Relaxed structures: PtNi3

The amount of Ag in PtNi3 was varied, by putting it in place of one Pt atom in cells of 32 and 16 atoms. In each cell the atoms and the lattice relaxed.

Ag substituting for Pt in PtNi3 (Pm-3m), 12.5% Ag, spin-polarized, relaxed in PBE:
{"group": "Pm-3m", "cell": {"a": 7.318}, "sites": [["Ag", "1a", 0, 0, 0], ["Ni", "12i", 0, 0.2525, 0.2525], ["Ni", "12j", 0.2502, 0.2502, 0.5], ["Pt", "1b", 0.5, 0.5, 0.5], ["Pt", "3c", 0, 0.5, 0.5], ["Pt", "3d", 0, 0, 0.5]]}

Ag substituting for Pt in PtNi3 (Pm-3m), 25% Ag, spin-polarized, relaxed in PBE:
{"group": "Im-3m", "cell": {"a": 7.329}, "sites": [["Ag", "2a", 0, 0, 0], ["Ni", "24h", 0, 0.2524, 0.2524], ["Pt", "6b", 0, 0, 0.5]]}
